Relaxed structures: Ba2MgWO6

In Ba2MgWO6, every Ba atom was replaced by Ca, Sr or Pb. Each began in the structure of Ba2MgWO6, and the atoms and the lattice relaxed within its symmetry.

Ca2MgWO6 (Fm-3m), unstable to distortion according to a learned potential, relaxed in PBEsol (Quantum ESPRESSO):
{"group": "Fm-3m", "cell": {"a": 7.766}, "sites": [["Ca", "8c", 0.25, 0.25, 0.25], ["Mg", "4b", 0, 0, 0.5], ["O", "24e", 0, 0, 0.2445], ["W", "4a", 0, 0, 0]]}

Sr2MgWO6 (Fm-3m), unstable to distortion according to a learned potential, relaxed in PBEsol (Quantum ESPRESSO):
{"group": "Fm-3m", "cell": {"a": 7.881}, "sites": [["Mg", "4b", 0, 0, 0.5], ["O", "24e", 0, 0, 0.2424], ["Sr", "8c", 0.25, 0.25, 0.25], ["W", "4a", 0, 0, 0]]}
